Relaxed structures: Zr2MnPt9

In Zr2MnPt9, every Zr atom was replaced by Hf or Ta. Each began in the structure of Zr2MnPt9, and the atoms and the lattice relaxed within its symmetry.

Zr2MnPt9 (P4/mmm), spin-polarized, relaxed in PBEsol (our DFT code):
{"group": "P4/mmm", "cell": {"a": 3.962, "c": 11.858}, "sites": [["Mn", "1a", 0, 0, 0], ["Pt", "1c", 0.5, 0.5, 0], ["Pt", "2e", 0, 0.5, 0.5], ["Pt", "2h", 0.5, 0.5, 0.3314], ["Pt", "4i", 0, 0.5, 0.1623], ["Zr", "2g", 0, 0, 0.3277]]}

Zr2MnPt9 (P4/mmm), spin-polarized, relaxed in BEEF-vdW (VASP):
{"group": "P4/mmm", "cell": {"a": 4.039, "c": 12.059}, "sites": [["Mn", "1a", 0, 0, 0], ["Pt", "1c", 0.5, 0.5, 0], ["Pt", "2e", 0, 0.5, 0.5], ["Pt", "2h", 0.5, 0.5, 0.3322], ["Pt", "4i", 0, 0.5, 0.1638], ["Zr", "2g", 0, 0, 0.3278]]}

Zr2MnPt9 (P4/mmm), spin-polarized, relaxed in HSE06 (our DFT code):
{"group": "P4/mmm", "cell": {"a": 3.991, "c": 11.887}, "sites": [["Mn", "1a", 0, 0, 0], ["Pt", "1c", 0.5, 0.5, 0], ["Pt", "2e", 0, 0.5, 0.5], ["Pt", "2h", 0.5, 0.5, 0.3323], ["Pt", "4i", 0, 0.5, 0.1643], ["Zr", "2g", 0, 0, 0.3276]]}

Zr2MnPt9 (P4/mmm), spin-polarized, relaxed in HISS (our DFT code):
{"group": "P4/mmm", "cell": {"a": 3.979, "c": 11.884}, "sites": [["Mn", "1a", 0, 0, 0], ["Pt", "1c", 0.5, 0.5, 0], ["Pt", "2e", 0, 0.5, 0.5], ["Pt", "2h", 0.5, 0.5, 0.3322], ["Pt", "4i", 0, 0.5, 0.1642], ["Zr", "2g", 0, 0, 0.3277]]}

Hf2MnPt9 (P4/mmm), spin-polarized, relaxed in PBEsol (our DFT code):
{"group": "P4/mmm", "cell": {"a": 3.954, "c": 11.84}, "sites": [["Hf", "2g", 0, 0, 0.3279], ["Mn", "1a", 0, 0, 0], ["Pt", "1c", 0.5, 0.5, 0], ["Pt", "2e", 0, 0.5, 0.5], ["Pt", "2h", 0.5, 0.5, 0.3318], ["Pt", "4i", 0, 0.5, 0.1631]]}

Hf2MnPt9 (P4/mmm), spin-polarized, relaxed in BEEF-vdW (VASP):
{"group": "P4/mmm", "cell": {"a": 4.024, "c": 12.038}, "sites": [["Hf", "2g", 0, 0, 0.3281], ["Mn", "1a", 0, 0, 0], ["Pt", "1c", 0.5, 0.5, 0], ["Pt", "2e", 0, 0.5, 0.5], ["Pt", "2h", 0.5, 0.5, 0.3328], ["Pt", "4i", 0, 0.5, 0.165]]}

Hf2MnPt9 (P4/mmm), spin-polarized, relaxed in HSE06 (our DFT code):
{"group": "P4/mmm", "cell": {"a": 3.983, "c": 11.883}, "sites": [["Hf", "2g", 0, 0, 0.3278], ["Mn", "1a", 0, 0, 0], ["Pt", "1c", 0.5, 0.5, 0], ["Pt", "2e", 0, 0.5, 0.5], ["Pt", "2h", 0.5, 0.5, 0.3326], ["Pt", "4i", 0, 0.5, 0.1647]]}

Hf2MnPt9 (P4/mmm), spin-polarized, relaxed in HISS (our DFT code):
{"group": "P4/mmm", "cell": {"a": 3.971, "c": 11.875}, "sites": [["Hf", "2g", 0, 0, 0.328], ["Mn", "1a", 0, 0, 0], ["Pt", "1c", 0.5, 0.5, 0], ["Pt", "2e", 0, 0.5, 0.5], ["Pt", "2h", 0.5, 0.5, 0.3325], ["Pt", "4i", 0, 0.5, 0.1648]]}

Ta2MnPt9 (P4/mmm), spin-polarized, relaxed in PBEsol (our DFT code):
{"group": "P4/mmm", "cell": {"a": 3.941, "c": 11.748}, "sites": [["Mn", "1a", 0, 0, 0], ["Pt", "1c", 0.5, 0.5, 0], ["Pt", "2e", 0, 0.5, 0.5], ["Pt", "2h", 0.5, 0.5, 0.3347], ["Pt", "4i", 0, 0.5, 0.1688], ["Ta", "2g", 0, 0, 0.3256]]}

Ta2MnPt9 (P4/mmm), spin-polarized, relaxed in BEEF-vdW (VASP):
{"group": "P4/mmm", "cell": {"a": 4.006, "c": 11.971}, "sites": [["Mn", "1a", 0, 0, 0], ["Pt", "1c", 0.5, 0.5, 0], ["Pt", "2e", 0, 0.5, 0.5], ["Pt", "2h", 0.5, 0.5, 0.3359], ["Pt", "4i", 0, 0.5, 0.1707], ["Ta", "2g", 0, 0, 0.3257]]}

Ta2MnPt9 (P4/mmm), spin-polarized, relaxed in HSE06 (our DFT code):
{"group": "P4/mmm", "cell": {"a": 3.957, "c": 11.827}, "sites": [["Mn", "1a", 0, 0, 0], ["Pt", "1c", 0.5, 0.5, 0], ["Pt", "2e", 0, 0.5, 0.5], ["Pt", "2h", 0.5, 0.5, 0.3364], ["Pt", "4i", 0, 0.5, 0.172], ["Ta", "2g", 0, 0, 0.3253]]}

Ta2MnPt9 (P4/mmm), spin-polarized, relaxed in HISS (our DFT code):
{"group": "P4/mmm", "cell": {"a": 3.947, "c": 11.8}, "sites": [["Mn", "1a", 0, 0, 0], ["Pt", "1c", 0.5, 0.5, 0], ["Pt", "2e", 0, 0.5, 0.5], ["Pt", "2h", 0.5, 0.5, 0.3367], ["Pt", "4i", 0, 0.5, 0.1726], ["Ta", "2g", 0, 0, 0.3254]]}

Ta2MnPt9 (P4/mmm), held on the lattice of Zr2MnPt9, spin-polarized, relaxed in r2SCAN (our DFT code):
{"group": "P4/mmm", "cell": {"a": 3.995, "c": 11.919}, "sites": [["Mn", "1a", 0, 0, 0], ["Pt", "1c", 0.5, 0.5, 0], ["Pt", "2e", 0, 0.5, 0.5], ["Pt", "2h", 0.5, 0.5, 0.3362], ["Pt", "4i", 0, 0.5, 0.1715], ["Ta", "2g", 0, 0, 0.3252]]}

Ta2MnPt9 (P4/mmm), held on the lattice of Zr2MnPt9, spin-polarized, relaxed in PBEsol (our DFT code):
{"group": "P4/mmm", "cell": {"a": 3.962, "c": 11.858}, "sites": [["Mn", "1a", 0, 0, 0], ["Pt", "1c", 0.5, 0.5, 0], ["Pt", "2e", 0, 0.5, 0.5], ["Pt", "2h", 0.5, 0.5, 0.3353], ["Pt", "4i", 0, 0.5, 0.1697], ["Ta", "2g", 0, 0, 0.3254]]}

Ta2MnPt9 (P4/mmm), held on the lattice of Zr2MnPt9, spin-polarized, relaxed in BEEF-vdW (VASP):
{"group": "P4/mmm", "cell": {"a": 4.039, "c": 12.058}, "sites": [["Mn", "1a", 0, 0, 0], ["Pt", "1c", 0.5, 0.5, 0], ["Pt", "2e", 0, 0.5, 0.5], ["Pt", "2h", 0.5, 0.5, 0.3365], ["Pt", "4i", 0, 0.5, 0.1719], ["Ta", "2g", 0, 0, 0.3256]]}

Ta2MnPt9 (P4/mmm), held on the lattice of Zr2MnPt9, spin-polarized, relaxed in HSE06 (our DFT code):
{"group": "P4/mmm", "cell": {"a": 3.991, "c": 11.887}, "sites": [["Mn", "1a", 0, 0, 0], ["Pt", "1c", 0.5, 0.5, 0], ["Pt", "2e", 0, 0.5, 0.5], ["Pt", "2h", 0.5, 0.5, 0.3369], ["Pt", "4i", 0, 0.5, 0.173], ["Ta", "2g", 0, 0, 0.3252]]}

Ta2MnPt9 (P4/mmm), held on the lattice of Zr2MnPt9, spin-polarized, relaxed in HISS (our DFT code):
{"group": "P4/mmm", "cell": {"a": 3.98, "c": 11.881}, "sites": [["Mn", "1a", 0, 0, 0], ["Pt", "1c", 0.5, 0.5, 0], ["Pt", "2e", 0, 0.5, 0.5], ["Pt", "2h", 0.5, 0.5, 0.3373], ["Pt", "4i", 0, 0.5, 0.1739], ["Ta", "2g", 0, 0, 0.3252]]}
